Relaxed structures: C16H10HgN4O2

Hydrostatic pressure was applied to C16H10HgN4O2. The atoms and the lattice relaxed at each pressure.

C16H10HgN4O2 (P-1), at 1.5 GPa, relaxed in r2SCAN+D3(BJ):
{"group": "P-1", "cell": {"a": 4.519, "b": 7.014, "c": 10.654, "alpha": 70.89, "beta": 79.2, "gamma": 81.26}, "sites": [["C", "2i", 0.1279, 0.8403, 0.1488], ["C", "2i", 0.1851, 0.6917, 0.2761], ["C", "2i", 0.2214, 0.83, 0.68], ["C", "2i", 0.3056, 0.6894, 0.7986], ["C", "2i", 0.3186, 0.0213, 0.6335], ["C", "2i", 0.4103, 0.0648, 0.1754], ["C", "2i", 0.4861, 0.7427, 0.8698], ["C", "2i", 0.4924, 0.9247, 0.2961], ["H", "2i", 0.0133, 0.1974, 0.9099], ["H", "2i", 0.073, 0.7875, 0.6272], ["H", "2i", 0.2238, 0.5411, 0.8323], ["H", "2i", 0.2533, 0.131, 0.542], ["H", "2i", 0.4435, 0.3599, 0.0381], ["Hg", "1h", 0.5, 0.5, 0.5], ["N", "2i", 0.234, 0.0152, 0.1016], ["N", "2i", 0.3818, 0.7394, 0.3407], ["O", "2i", 0.0677, 0.5285, 0.325]]}

C16H10HgN4O2 (P-1), at 1.5 GPa, relaxed in rVV10:
{"group": "P-1", "cell": {"a": 4.529, "b": 7.087, "c": 10.658, "alpha": 70.88, "beta": 79.18, "gamma": 81.76}, "sites": [["C", "2i", 0.1293, 0.8439, 0.147], ["C", "2i", 0.1881, 0.6954, 0.2741], ["C", "2i", 0.2164, 0.8257, 0.6805], ["C", "2i", 0.3003, 0.6856, 0.7998], ["C", "2i", 0.3149, 0.0165, 0.6336], ["C", "2i", 0.4128, 0.069, 0.1743], ["C", "2i", 0.4819, 0.7392, 0.8712], ["C", "2i", 0.4954, 0.9292, 0.2955], ["H", "2i", 0.0127, 0.1937, 0.9122], ["H", "2i", 0.0669, 0.7827, 0.6276], ["H", "2i", 0.2169, 0.5377, 0.8339], ["H", "2i", 0.2491, 0.1257, 0.5419], ["H", "2i", 0.4483, 0.3629, 0.0362], ["Hg", "1h", 0.5, 0.5, 0.5], ["N", "2i", 0.2354, 0.0194, 0.1], ["N", "2i", 0.3842, 0.744, 0.3397], ["O", "2i", 0.0723, 0.5302, 0.3226]]}

C16H10HgN4O2 (P-1), at 3 GPa, relaxed in r2SCAN+D3(BJ):
{"group": "P-1", "cell": {"a": 4.476, "b": 6.841, "c": 10.46, "alpha": 72.37, "beta": 78.85, "gamma": 79.79}, "sites": [["C", "2i", 0.128, 0.8395, 0.1463], ["C", "2i", 0.1854, 0.6927, 0.2747], ["C", "2i", 0.2184, 0.824, 0.6804], ["C", "2i", 0.3059, 0.683, 0.7996], ["C", "2i", 0.3153, 0.0168, 0.6335], ["C", "2i", 0.4083, 0.0682, 0.1743], ["C", "2i", 0.4895, 0.7375, 0.871], ["C", "2i", 0.4931, 0.9282, 0.2956], ["H", "2i", 0.0126, 0.1999, 0.9136], ["H", "2i", 0.0657, 0.7812, 0.6281], ["H", "2i", 0.2237, 0.5336, 0.8335], ["H", "2i", 0.2463, 0.1272, 0.5421], ["H", "2i", 0.4364, 0.3651, 0.0367], ["Hg", "1h", 0.5, 0.5, 0.5], ["N", "2i", 0.2325, 0.0161, 0.0994], ["N", "2i", 0.3829, 0.7418, 0.3401], ["O", "2i", 0.0679, 0.529, 0.3244]]}

C16H10HgN4O2 (P-1), at 3 GPa, relaxed in rVV10:
{"group": "P-1", "cell": {"a": 4.479, "b": 6.931, "c": 10.484, "alpha": 72.18, "beta": 78.71, "gamma": 80.35}, "sites": [["C", "2i", 0.1301, 0.8428, 0.1447], ["C", "2i", 0.1887, 0.696, 0.2728], ["C", "2i", 0.2145, 0.8202, 0.6807], ["C", "2i", 0.3018, 0.6797, 0.8004], ["C", "2i", 0.3122, 0.0124, 0.6336], ["C", "2i", 0.4108, 0.0719, 0.1734], ["C", "2i", 0.4861, 0.7344, 0.8719], ["C", "2i", 0.4958, 0.9322, 0.2951], ["H", "2i", 0.011, 0.1964, 0.9157], ["H", "2i", 0.061, 0.7771, 0.6283], ["H", "2i", 0.2186, 0.5306, 0.8345], ["H", "2i", 0.2427, 0.1224, 0.5421], ["H", "2i", 0.4398, 0.3678, 0.0355], ["Hg", "1h", 0.5, 0.5, 0.5], ["N", "2i", 0.2342, 0.0202, 0.098], ["N", "2i", 0.3855, 0.7459, 0.3391], ["O", "2i", 0.0729, 0.5302, 0.322]]}

C16H10HgN4O2 (P-1), at 4.5 GPa, relaxed in r2SCAN+D3(BJ):
{"group": "P-1", "cell": {"a": 4.433, "b": 6.729, "c": 10.324, "alpha": 73.34, "beta": 78.64, "gamma": 78.85}, "sites": [["C", "2i", 0.1277, 0.8386, 0.1447], ["C", "2i", 0.185, 0.6936, 0.2741], ["C", "2i", 0.2154, 0.8193, 0.6807], ["C", "2i", 0.3047, 0.6785, 0.8008], ["C", "2i", 0.3128, 0.0129, 0.6332], ["C", "2i", 0.4073, 0.0704, 0.1735], ["C", "2i", 0.491, 0.734, 0.8721], ["C", "2i", 0.4936, 0.931, 0.2955], ["H", "2i", 0.0127, 0.2022, 0.916], ["H", "2i", 0.0591, 0.7764, 0.6289], ["H", "2i", 0.2214, 0.5285, 0.835], ["H", "2i", 0.2414, 0.1237, 0.5417], ["H", "2i", 0.4325, 0.3682, 0.0353], ["Hg", "1h", 0.5, 0.5, 0.5], ["N", "2i", 0.2314, 0.0165, 0.0978], ["N", "2i", 0.3833, 0.7439, 0.3401], ["O", "2i", 0.0672, 0.5295, 0.3245]]}

C16H10HgN4O2 (P-1), at 4.5 GPa, relaxed in rVV10:
{"group": "P-1", "cell": {"a": 4.435, "b": 6.829, "c": 10.344, "alpha": 73.07, "beta": 78.42, "gamma": 79.47}, "sites": [["C", "2i", 0.1304, 0.8423, 0.143], ["C", "2i", 0.1893, 0.6969, 0.272], ["C", "2i", 0.2114, 0.8162, 0.6807], ["C", "2i", 0.3008, 0.6757, 0.8011], ["C", "2i", 0.3094, 0.0092, 0.6332], ["C", "2i", 0.4097, 0.0741, 0.173], ["C", "2i", 0.4878, 0.731, 0.8725], ["C", "2i", 0.4968, 0.9346, 0.2951], ["H", "2i", 0.0105, 0.1981, 0.9182], ["H", "2i", 0.0546, 0.7731, 0.6286], ["H", "2i", 0.2173, 0.5258, 0.8354], ["H", "2i", 0.2374, 0.1196, 0.5415], ["H", "2i", 0.4349, 0.3711, 0.0347], ["Hg", "1h", 0.5, 0.5, 0.5], ["N", "2i", 0.2336, 0.0208, 0.0966], ["N", "2i", 0.3866, 0.7477, 0.339], ["O", "2i", 0.0728, 0.5307, 0.322]]}
